Relaxed structures: Ba2CoAgC

Hydrostatic pressure was applied to Ba2CoAgC. The atoms and the lattice relaxed at each pressure.

Ba2CoAgC (P4/mmm), relaxed in BLYP (VASP):
{"group": "P4/mmm", "cell": {"a": 6.003, "c": 3.726}, "sites": [["Ag", "1c", 0.5, 0.5, 0], ["Ba", "2e", 0, 0.5, 0.5], ["C", "1b", 0, 0, 0.5], ["Co", "1a", 0, 0, 0]]}

Ba2CoAgC (P4/mmm), relaxed in mBEEF (VASP):
{"group": "P4/mmm", "cell": {"a": 5.884, "c": 3.638}, "sites": [["Ag", "1c", 0.5, 0.5, 0], ["Ba", "2e", 0, 0.5, 0.5], ["C", "1b", 0, 0, 0.5], ["Co", "1a", 0, 0, 0]]}

Ba2CoAgC (P4/mmm), relaxed in HSE06 (our DFT code):
{"group": "P4/mmm", "cell": {"a": 5.867, "c": 3.629}, "sites": [["Ag", "1c", 0.5, 0.5, 0], ["Ba", "2e", 0, 0.5, 0.5], ["C", "1b", 0, 0, 0.5], ["Co", "1a", 0, 0, 0]]}

Ba2CoAgC (P4/mmm), relaxed in HSE12s+SOC (our DFT code) (doubtful: the cells may be in different spin or electronic states, so their differences needn't come from the stated change):
{"group": "P4/mmm", "cell": {"a": 5.939, "c": 3.721}, "sites": [["Ag", "1c", 0.5, 0.5, 0], ["Ba", "2e", 0, 0.5, 0.5], ["C", "1b", 0, 0, 0.5], ["Co", "1a", 0, 0, 0]]}

Ba2CoAgC (P4/mmm), relaxed in vdW-DF2 (SIESTA):
{"group": "P4/mmm", "cell": {"a": 6.009, "c": 3.753}, "sites": [["Ag", "1c", 0.5, 0.5, 0], ["Ba", "2e", 0, 0.5, 0.5], ["C", "1b", 0, 0, 0.5], ["Co", "1a", 0, 0, 0]]}

Ba2CoAgC (P4/mmm), at 1.5 GPa, relaxed in r2SCAN (our DFT code):
{"group": "P4/mmm", "cell": {"a": 5.798, "c": 3.612}, "sites": [["Ag", "1c", 0.5, 0.5, 0], ["Ba", "2e", 0, 0.5, 0.5], ["C", "1b", 0, 0, 0.5], ["Co", "1a", 0, 0, 0]]}

Ba2CoAgC (P4/mmm), at 1.5 GPa, relaxed in PBEsol (our DFT code):
{"group": "P4/mmm", "cell": {"a": 5.686, "c": 3.597}, "sites": [["Ag", "1c", 0.5, 0.5, 0], ["Ba", "2e", 0, 0.5, 0.5], ["C", "1b", 0, 0, 0.5], ["Co", "1a", 0, 0, 0]]}

Ba2CoAgC (P4/mmm), at 1.5 GPa, relaxed in mBEEF (VASP):
{"group": "P4/mmm", "cell": {"a": 5.813, "c": 3.617}, "sites": [["Ag", "1c", 0.5, 0.5, 0], ["Ba", "2e", 0, 0.5, 0.5], ["C", "1b", 0, 0, 0.5], ["Co", "1a", 0, 0, 0]]}

Ba2CoAgC (P4/mmm), at 1.5 GPa, relaxed in HSE06 (our DFT code):
{"group": "P4/mmm", "cell": {"a": 5.8, "c": 3.609}, "sites": [["Ag", "1c", 0.5, 0.5, 0], ["Ba", "2e", 0, 0.5, 0.5], ["C", "1b", 0, 0, 0.5], ["Co", "1a", 0, 0, 0]]}

Ba2CoAgC (P4/mmm), at 1.5 GPa, relaxed in HSE12s+SOC (our DFT code) (doubtful: the cells may be in different spin or electronic states, so their differences needn't come from the stated change):
{"group": "P4/mmm", "cell": {"a": 5.808, "c": 3.605}, "sites": [["Ag", "1c", 0.5, 0.5, 0], ["Ba", "2e", 0, 0.5, 0.5], ["C", "1b", 0, 0, 0.5], ["Co", "1a", 0, 0, 0]]}

Ba2CoAgC (P4/mmm), at 1.5 GPa, relaxed in vdW-DF2 (SIESTA):
{"group": "P4/mmm", "cell": {"a": 5.94, "c": 3.731}, "sites": [["Ag", "1c", 0.5, 0.5, 0], ["Ba", "2e", 0, 0.5, 0.5], ["C", "1b", 0, 0, 0.5], ["Co", "1a", 0, 0, 0]]}

Ba2CoAgC (P4/mmm), at 3 GPa, relaxed in r2SCAN (our DFT code):
{"group": "P4/mmm", "cell": {"a": 5.741, "c": 3.594}, "sites": [["Ag", "1c", 0.5, 0.5, 0], ["Ba", "2e", 0, 0.5, 0.5], ["C", "1b", 0, 0, 0.5], ["Co", "1a", 0, 0, 0]]}

Ba2CoAgC (P4/mmm), at 3 GPa, relaxed in PBEsol (our DFT code):
{"group": "P4/mmm", "cell": {"a": 5.631, "c": 3.58}, "sites": [["Ag", "1c", 0.5, 0.5, 0], ["Ba", "2e", 0, 0.5, 0.5], ["C", "1b", 0, 0, 0.5], ["Co", "1a", 0, 0, 0]]}

Ba2CoAgC (P4/mmm), at 3 GPa, relaxed in mBEEF (VASP):
{"group": "P4/mmm", "cell": {"a": 5.753, "c": 3.598}, "sites": [["Ag", "1c", 0.5, 0.5, 0], ["Ba", "2e", 0, 0.5, 0.5], ["C", "1b", 0, 0, 0.5], ["Co", "1a", 0, 0, 0]]}

Ba2CoAgC (P4/mmm), at 3 GPa, relaxed in HSE06 (our DFT code):
{"group": "P4/mmm", "cell": {"a": 5.742, "c": 3.591}, "sites": [["Ag", "1c", 0.5, 0.5, 0], ["Ba", "2e", 0, 0.5, 0.5], ["C", "1b", 0, 0, 0.5], ["Co", "1a", 0, 0, 0]]}

Ba2CoAgC (P4/mmm), at 3 GPa, relaxed in HSE12s+SOC (our DFT code) (doubtful: the cells may be in different spin or electronic states, so their differences needn't come from the stated change):
{"group": "P4/mmm", "cell": {"a": 5.748, "c": 3.586}, "sites": [["Ag", "1c", 0.5, 0.5, 0], ["Ba", "2e", 0, 0.5, 0.5], ["C", "1b", 0, 0, 0.5], ["Co", "1a", 0, 0, 0]]}

Ba2CoAgC (P4/mmm), at 3 GPa, relaxed in vdW-DF2 (SIESTA):
{"group": "P4/mmm", "cell": {"a": 5.877, "c": 3.711}, "sites": [["Ag", "1c", 0.5, 0.5, 0], ["Ba", "2e", 0, 0.5, 0.5], ["C", "1b", 0, 0, 0.5], ["Co", "1a", 0, 0, 0]]}

Ba2CoAgC (P4/mmm), at 6 GPa, relaxed in r2SCAN (our DFT code):
{"group": "P4/mmm", "cell": {"a": 5.642, "c": 3.563}, "sites": [["Ag", "1c", 0.5, 0.5, 0], ["Ba", "2e", 0, 0.5, 0.5], ["C", "1b", 0, 0, 0.5], ["Co", "1a", 0, 0, 0]]}

Ba2CoAgC (P4/mmm), at 6 GPa, relaxed in PBEsol (our DFT code):
{"group": "P4/mmm", "cell": {"a": 5.534, "c": 3.552}, "sites": [["Ag", "1c", 0.5, 0.5, 0], ["Ba", "2e", 0, 0.5, 0.5], ["C", "1b", 0, 0, 0.5], ["Co", "1a", 0, 0, 0]]}

Ba2CoAgC (P4/mmm), at 6 GPa, relaxed in BLYP (VASP):
{"group": "P4/mmm", "cell": {"a": 5.741, "c": 3.644}, "sites": [["Ag", "1c", 0.5, 0.5, 0], ["Ba", "2e", 0, 0.5, 0.5], ["C", "1b", 0, 0, 0.5], ["Co", "1a", 0, 0, 0]]}

Ba2CoAgC (P4/mmm), at 6 GPa, relaxed in mBEEF (VASP):
{"group": "P4/mmm", "cell": {"a": 5.65, "c": 3.565}, "sites": [["Ag", "1c", 0.5, 0.5, 0], ["Ba", "2e", 0, 0.5, 0.5], ["C", "1b", 0, 0, 0.5], ["Co", "1a", 0, 0, 0]]}

Ba2CoAgC (P4/mmm), at 6 GPa, relaxed in HSE06 (our DFT code):
{"group": "P4/mmm", "cell": {"a": 5.64, "c": 3.559}, "sites": [["Ag", "1c", 0.5, 0.5, 0], ["Ba", "2e", 0, 0.5, 0.5], ["C", "1b", 0, 0, 0.5], ["Co", "1a", 0, 0, 0]]}

Ba2CoAgC (P4/mmm), at 6 GPa, relaxed in HSE12s+SOC (our DFT code) (doubtful: the cells may be in different spin or electronic states, so their differences needn't come from the stated change):
{"group": "P4/mmm", "cell": {"a": 5.646, "c": 3.553}, "sites": [["Ag", "1c", 0.5, 0.5, 0], ["Ba", "2e", 0, 0.5, 0.5], ["C", "1b", 0, 0, 0.5], ["Co", "1a", 0, 0, 0]]}

Ba2CoAgC (P4/mmm), at 6 GPa, relaxed in vdW-DF2 (SIESTA):
{"group": "P4/mmm", "cell": {"a": 5.773, "c": 3.674}, "sites": [["Ag", "1c", 0.5, 0.5, 0], ["Ba", "2e", 0, 0.5, 0.5], ["C", "1b", 0, 0, 0.5], ["Co", "1a", 0, 0, 0]]}
